Orthorhombic LaCoAl2 from first principles

The starting structure is that of LaRhSn2 (Cmcm), with Rh replaced by Co, and Sn replaced by Al.

VASP relaxed the atoms and the lattice in PBE, with PBE PAW potentials (Al, Co, La), a 520 eV cutoff, Gaussian smearing of 0.1 eV and 7×7×3 k-points along the computed cell's own vectors. The spins are collinear and spin–orbit coupling is left out, so no moment has an orbital part. An atom's moment is the part within a sphere round it, so the atoms' moments needn't add up to the cell's.

Computing times, on virtual CPUs of a shared Intel Xeon server
Method | k-points | Work | Runs | Total CPU time
PBE (VASP) | 7×7×3 | 1 cell of 16 atoms, relaxed | 6 | 7.6 h
A total includes any relaxation, mostly from another method's geometry, and further runs for band edges, spin states, other properties or references, whose cells and meshes can differ.

The PBE formation energy is against the pure elements, each relaxed by the same method, and has no fitted corrections. In a test on known compounds, such values lay typically 0.05 eV per atom from measured enthalpies, and over 0.18 in one case of ten. It doesn't show whether the crystal is stable against other compounds.

Net spin moment of the 16-atom cell: PBE gives 0.00 μB
Formation energy: PBE gives −0.358 eV/atom
Volume: PBE gives 19.74 Å³ per atom

In PBE the state given has no atom with a moment of 0.1 μB or more, and no gap or one of under 0.1 eV. Its spins started with sizes of 2.5 μB on Co. The crystal was first relaxed from a start with parallel spins, and two other patterns of signs were then tried at that geometry. Both ended with much the same moments as the first. An order that wasn't tried may lie lower. The relaxation kept the symmetry of the atoms and their starting spins. Any distortions of under 0.02 Å were then averaged out.

The crystal is orthorhombic (Cmcm). Its 16-atom cell in POSCAR format:
LaCoAl2
1.0
2.0603 -8.1404 0
2.0603 8.1404 0
0 0 9.4163
Al Co La
8 4 4
Direct
0.3864 0.6136 0.25
0.4472 0.5528 0.75
0.6136 0.3864 0.75
0.5528 0.4472 0.25
0.2012 0.7988 0.9146
0.7988 0.2012 0.0854
0.7988 0.2012 0.4146
0.2012 0.7988 0.5854
0.6422 0.3578 0.0131
0.3578 0.6422 0.5131
0.6422 0.3578 0.4869
0.3578 0.6422 0.9869
0 0 0
0 0 0.5
0.8104 0.1896 0.75
0.1896 0.8104 0.25

Spin moments in μB, in the same order of atoms:
PBE: 0.00 0.00 0.00 0.00 0.00 0.00 0.00 0.00 0.00 0.00 0.00 0.00 0.00 0.00 0.00 0.00